Relaxed structures: HfTi3C2

One point defect at a time was put into HfTi3C2: Hf vacancy; C interstitial; N interstitial. The perfect cell has 48 atoms. Its lattice was held, and the atoms relaxed.

A neutral Hf vacancy in HfTi3C2 (P63/mmc), 48-atom cell, relaxed in r2SCAN:
{"group": "P-6m2", "cell": {"a": 6.146, "c": 20.024}, "sites": [["C", "2h", "1/3", "2/3", 0.3155], ["C", "2i", "2/3", "1/3", 0.1872], ["C", "6n", 0.1667, 0.3334, 0.1871], ["C", "6n", 0.3314, 0.1657, 0.3171], ["Hf", "1a", 0, 0, 0], ["Hf", "3j", 0.0004, 0.5002, 0], ["Hf", "3k", 0.5041, 0.0082, 0.5], ["Ti", "2g", 0, 0, 0.2519], ["Ti", "2h", "1/3", "2/3", 0.1319], ["Ti", "2i", "2/3", "1/3", 0.3716], ["Ti", "6n", 0.1695, 0.3389, 0.3705], ["Ti", "6n", 0.3328, 0.1664, 0.1319], ["Ti", "6n", 0.5003, 0.0005, 0.251]]}

A neutral Hf vacancy in HfTi3C2 (P63/mmc), 48-atom cell, relaxed in PBEsol:
{"group": "P-6m2", "cell": {"a": 6.095, "c": 19.823}, "sites": [["C", "2h", "1/3", "2/3", 0.3159], ["C", "2i", "2/3", "1/3", 0.1873], ["C", "6n", 0.1667, 0.3334, 0.1872], ["C", "6n", 0.3319, 0.1659, 0.3172], ["Hf", "1a", 0, 0, 0], ["Hf", "3j", 0.0004, 0.5002, 0], ["Hf", "3k", 0.5041, 0.0081, 0.5], ["Ti", "2g", 0, 0, 0.252], ["Ti", "2h", "1/3", "2/3", 0.1319], ["Ti", "2i", "2/3", "1/3", 0.3721], ["Ti", "6n", 0.1688, 0.3376, 0.3712], ["Ti", "6n", 0.333, 0.1665, 0.1319], ["Ti", "6n", 0.5002, 0.0004, 0.2514]]}

A neutral C interstitial in HfTi3C2 (P63/mmc), 48-atom cell, relaxed in r2SCAN (doubtful: the cells may differ in a second way, such as a distortion that only some of them made, so their differences needn't come from the stated change):
{"group": "P3m1", "cell": {"a": 6.146, "c": 20.024}, "sites": [["C", "1a", 0, 0, 0.6877], ["C", "1b", "1/3", "2/3", 0.5675], ["C", "1b", "1/3", "2/3", 0.9376], ["C", "1c", "2/3", "1/3", 0.0653], ["C", "1c", "2/3", "1/3", 0.4364], ["C", "3d", 0.1666, 0.3332, 0.0653], ["C", "3d", 0.1667, 0.3334, 0.4366], ["C", "3d", 0.333, 0.1665, 0.9362], ["C", "3d", 0.335, 0.1675, 0.5645], ["Hf", "1a", 0, 0, 0.2509], ["Hf", "1b", "1/3", "2/3", 0.7574], ["Hf", "3d", 0.3344, 0.1672, 0.7535], ["Hf", "3d", 0.5001, 0.0002, 0.2508], ["Ti", "1a", 0, 0, 0.0012], ["Ti", "1a", 0, 0, 0.5], ["Ti", "1b", "1/3", "2/3", 0.1205], ["Ti", "1b", "1/3", "2/3", 0.3818], ["Ti", "1c", "2/3", "1/3", 0.6188], ["Ti", "1c", "2/3", "1/3", 0.8826], ["Ti", "3d", 0.0003, 0.5002, 0.0013], ["Ti", "3d", 0.0017, 0.5009, 0.5014], ["Ti", "3d", 0.1607, 0.3215, 0.6207], ["Ti", "3d", 0.1676, 0.3352, 0.8821], ["Ti", "3d", 0.3334, 0.1667, 0.1203], ["Ti", "3d", 0.3339, 0.167, 0.3815]]}

A neutral C interstitial in HfTi3C2 (P63/mmc), 48-atom cell, relaxed in PBEsol (doubtful: the cells may differ in a second way, such as a distortion that only some of them made, so their differences needn't come from the stated change):
{"group": "P3m1", "cell": {"a": 6.095, "c": 19.823}, "sites": [["C", "1a", 0, 0, 0.6879], ["C", "1b", "1/3", "2/3", 0.5671], ["C", "1b", "1/3", "2/3", 0.9376], ["C", "1c", "2/3", "1/3", 0.0657], ["C", "1c", "2/3", "1/3", 0.4361], ["C", "3d", 0.1666, 0.3332, 0.0657], ["C", "3d", 0.1667, 0.3334, 0.4362], ["C", "3d", 0.3328, 0.1664, 0.9367], ["C", "3d", 0.3348, 0.1674, 0.5641], ["Hf", "1a", 0, 0, 0.2509], ["Hf", "1b", "1/3", "2/3", 0.757], ["Hf", "3d", 0.3362, 0.1681, 0.7536], ["Hf", "3d", 0.5002, 0.0003, 0.2507], ["Ti", "1a", 0, 0, 0.0013], ["Ti", "1a", 0, 0, 0.4999], ["Ti", "1b", "1/3", "2/3", 0.1209], ["Ti", "1b", "1/3", "2/3", 0.3813], ["Ti", "1c", "2/3", "1/3", 0.6189], ["Ti", "1c", "2/3", "1/3", 0.8827], ["Ti", "3d", 0.0003, 0.5002, 0.0014], ["Ti", "3d", 0.0017, 0.5009, 0.5012], ["Ti", "3d", 0.1609, 0.3219, 0.6208], ["Ti", "3d", 0.1673, 0.3347, 0.8819], ["Ti", "3d", 0.3334, 0.1667, 0.1208], ["Ti", "3d", 0.3338, 0.1669, 0.3811]]}

A neutral N interstitial in HfTi3C2 (P63/mmc), 48-atom cell, relaxed in r2SCAN:
{"group": "P3m1", "cell": {"a": 6.146, "c": 20.024}, "sites": [["C", "1a", 0, 0, 0.5597], ["C", "1a", 0, 0, 0.9354], ["C", "1b", "1/3", "2/3", 0.0643], ["C", "1b", "1/3", "2/3", 0.4351], ["C", "3d", 0, 0.5, 0.9355], ["C", "3d", 0.3334, 0.1667, 0.0642], ["C", "3d", 0.3336, 0.1668, 0.4354], ["C", "3d", 0.5001, 0.0002, 0.5651], ["Hf", "1c", "2/3", "1/3", 0.2501], ["Hf", "1c", "2/3", "1/3", 0.7571], ["Hf", "3d", 0.1668, 0.3335, 0.2497], ["Hf", "3d", 0.1678, 0.3355, 0.7487], ["N", "1a", 0, 0, 0.6895], ["Ti", "1a", 0, 0, 0.1191], ["Ti", "1a", 0, 0, 0.38], ["Ti", "1b", "1/3", "2/3", 0.6182], ["Ti", "1b", "1/3", "2/3", 0.8803], ["Ti", "1c", "2/3", "1/3", 0.0004], ["Ti", "1c", "2/3", "1/3", 0.5012], ["Ti", "3d", 0.0002, 0.5001, 0.1193], ["Ti", "3d", 0.1667, 0.3334, 0.4995], ["Ti", "3d", 0.1668, 0.3335, 0.9998], ["Ti", "3d", 0.3232, 0.1616, 0.62], ["Ti", "3d", 0.3347, 0.1674, 0.8805], ["Ti", "3d", 0.5005, 0.0009, 0.3806]]}

A neutral N interstitial in HfTi3C2 (P63/mmc), 48-atom cell, relaxed in PBEsol:
{"group": "P3m1", "cell": {"a": 6.095, "c": 19.823}, "sites": [["C", "1a", 0, 0, 0.5597], ["C", "1a", 0, 0, 0.9352], ["C", "1b", "1/3", "2/3", 0.0644], ["C", "1b", "1/3", "2/3", 0.4349], ["C", "3d", 0.0002, 0.5001, 0.5651], ["C", "3d", 0.3333, 0.1666, 0.0643], ["C", "3d", 0.3337, 0.1668, 0.4353], ["C", "3d", 0.5002, 0.0003, 0.9355], ["Hf", "1c", "2/3", "1/3", 0.25], ["Hf", "1c", "2/3", "1/3", 0.7565], ["Hf", "3d", 0.1668, 0.3335, 0.2497], ["Hf", "3d", 0.1683, 0.3366, 0.7492], ["N", "1a", 0, 0, 0.6892], ["Ti", "1a", 0, 0, 0.1195], ["Ti", "1a", 0, 0, 0.3798], ["Ti", "1b", "1/3", "2/3", 0.6187], ["Ti", "1b", "1/3", "2/3", 0.8804], ["Ti", "1c", "2/3", "1/3", 0.0003], ["Ti", "1c", "2/3", "1/3", 0.501], ["Ti", "3d", 0.0001, 0.5, 0.1196], ["Ti", "3d", 0.1667, 0.3334, 0.9998], ["Ti", "3d", 0.1669, 0.3337, 0.4996], ["Ti", "3d", 0.3234, 0.1617, 0.6202], ["Ti", "3d", 0.3344, 0.1672, 0.88], ["Ti", "3d", 0.5004, 0.0008, 0.3802]]}
